Relaxed structures: BeFeNiSi

One point defect at a time was put into BeFeNiSi: Fe vacancy; Be-on-Ni antisite. The perfect cell has 32 atoms. Its lattice was held, and the atoms relaxed.

A neutral Fe vacancy in BeFeNiSi (F-43m), 32-atom cell, relaxed in PBEsol (VASP):
{"group": "F-43m", "cell": {"a": 10.696}, "sites": [["Be", "16e", 0.1256, 0.1256, 0.3744], ["Be", "16e", 0.1289, 0.1289, 0.8711], ["Fe", "4c", 0.25, 0.25, 0.25], ["Fe", "24f", 0, 0, 0.2495], ["Ni", "4a", 0, 0, 0], ["Ni", "4b", 0, 0, 0.5], ["Ni", "24g", 0.0014, 0.25, 0.25], ["Si", "16e", 0.1254, 0.1254, 0.1254], ["Si", "16e", 0.1274, 0.1274, 0.6274]]}

A neutral Be-on-Ni antisite in BeFeNiSi (F-43m), 32-atom cell, spin-polarized, relaxed in PBEsol (VASP):
{"group": "F-43m", "cell": {"a": 10.696}, "sites": [["Be", "4a", 0, 0, 0], ["Be", "16e", 0.123, 0.123, 0.877], ["Be", "16e", 0.1248, 0.1248, 0.3752], ["Fe", "4c", 0.25, 0.25, 0.25], ["Fe", "4d", 0.25, 0.25, 0.75], ["Fe", "24f", 0, 0, 0.2499], ["Ni", "4b", 0, 0, 0.5], ["Ni", "24g", 0.0001, 0.25, 0.75], ["Si", "16e", 0.1239, 0.1239, 0.1239], ["Si", "16e", 0.1248, 0.1248, 0.6248]]}
